Computed properties of K10PdPtAg2O4 (I4/mmm)

K10PdPtAg2O4 was derived from K5PtAuO2 (P4/mmm) by replacing Au by Ag, then replacing 50% of the Pt by Pd in an ordered pattern.

How was it computed?
Structure relaxed by r2SCAN in the program VASP. Also run on that structure: the hybrid HSE06 (VASP). Relaxed separately: PBEsol (VASP) and the machine-learned potential SevenNet-0.

Computing times, on virtual CPUs of a shared AMD EPYC server
Method | k-points | One run
r2SCAN (VASP) | 4×4×4 | not given
r2SCAN (GPAW) | 4×4×4 | 73 min on 8 CPUs
PBEsol (VASP) | 4×4×4 | not given
SCAN (VASP) | 4×4×4 | not given
HSE06 (VASP) | 4×4×4 | not given
SevenNet-0 | n/a | under 1 s on 1 CPU
One run is the wall time to compute the 18-atom cell from scratch, at fixed geometry with those k-points, plus any analysis of its bands, orbitals and charges, which differs between methods. HSE06 (VASP) takes its exact exchange from every second k-point along each axis.

Spin-orbit coupling is left out of the properties listed below, though the crystal holds Pt.

Where are the atoms?
{"space_group": "I4/mmm (No. 139)", "abc_angstrom": [7.525, 7.525, 18.423], "angles": [90, 90, 90], "sites": [["O", "4e", 0, 0, 0.1116], ["O", "4e", 0, 0, 0.3888], ["K", "4e", 0, 0, 0.25], ["K", "16m", 0.2498, 0.2498, 0.1039], ["Pd", "2a", 0, 0, 0], ["Pt", "2b", 0, 0, 0.5], ["Ag", "4d", 0, 0.5, 0.25]]}

What does the calculation predict?
Band gap (eV): r2SCAN gives 0.12, HSE06 gives 0.71, PBEsol gives 0.00
Formation energy (eV/atom): r2SCAN gives −0.748, PBEsol gives −0.645, SevenNet-0 gives −0.770
Volume per atom (Å³): r2SCAN gives 28.98, PBEsol gives 28.57, SevenNet-0 gives 30.01
Bulk modulus (GPa): SevenNet-0 gives 19

The r2SCAN gap is so narrow that the bands may be crossed or inverted.

What is known of its stability?
At 0 K, SevenNet-0 finds a vibration that is very soft or unstable.